Relaxed structures: Ti4MoIr5

Films of Ti4MoIr5 were cut with (110) or (101) faces. Each has the bulk's composition, and bare surfaces. Indices refer to the conventional cell of the ordered crystal (P4/mmm). On the tetragonal axes of the simpler crystal in which Ti and Mo aren't told apart, (110) is of the type {110} and (101) is of the type {501}. The in-plane lattice was held at the bulk's, and all atoms relaxed.

The (101) surface of Ti4MoIr5 (P4/mmm), 8.5 Å film, relaxed in r2SCAN:
30
Lattice="18.0805 0 0 0 2.8834 0 0 0 20.9238" pbc="T T F"
Ti 10.491 0 6.379
Ir 1.442 1.442 6.714
Ir 5.128 1.442 7.213
Ti 13.959 0 7.264
Ir 8.95 1.442 7.7
Ti 3.129 0 7.916
Mo 17.648 0 7.899
Ir 11.882 1.442 7.998
Ti 6.812 0 8.435
Ir 15.556 1.442 8.739
Ir 1.293 1.442 9.395
Ti 10.133 0 9.53
Ir 4.618 1.442 9.845
Ti 13.44 0 9.86
Mo 17.166 0 10.462
Ir 8.126 1.442 10.462
Ti 2.812 0 11.064
Ir 11.634 1.442 11.078
Ti 6.119 0 11.394
Ir 14.959 1.442 11.529
Ir 0.696 1.442 12.185
Ti 9.44 0 12.489
Ir 4.37 1.442 12.926
Ti 13.123 0 13.008
Mo 16.684 0 13.025
Ir 7.302 1.442 13.223
Ti 2.293 0 13.66
Ir 11.123 1.442 13.711
Ir 14.81 1.442 14.21
Ti 5.76 0 14.545

The (101) surface of Ti4MoIr5 (P4/mmm), 8.5 Å film, relaxed in PBEsol:
30
Lattice="18.0091 0 0 0 2.8637 0 0 0 20.9238" pbc="T T F"
Ti 10.496 0 6.409
Ir 1.441 1.432 6.732
Ir 5.102 1.432 7.217
Ti 13.91 0 7.288
Ir 8.924 1.432 7.702
Ti 3.109 0 7.949
Mo 17.559 0 7.887
Ir 11.849 1.432 8.058
Ti 6.802 0 8.431
Ir 15.49 1.432 8.765
Ir 1.238 1.432 9.395
Ti 10.082 0 9.535
Ir 4.65 1.432 9.819
Ti 13.361 0 9.885
Mo 17.098 0 10.462
Ir 8.094 1.432 10.462
Ti 2.827 0 11.039
Ir 11.538 1.432 11.105
Ti 6.106 0 11.389
Ir 14.95 1.432 11.528
Ir 0.698 1.432 12.158
Ti 9.386 0 12.493
Ir 4.339 1.432 12.866
Ti 13.079 0 12.975
Mo 16.638 0 13.037
Ir 7.263 1.432 13.221
Ti 2.277 0 13.636
Ir 11.086 1.432 13.707
Ir 14.746 1.432 14.192
Ti 5.692 0 14.515
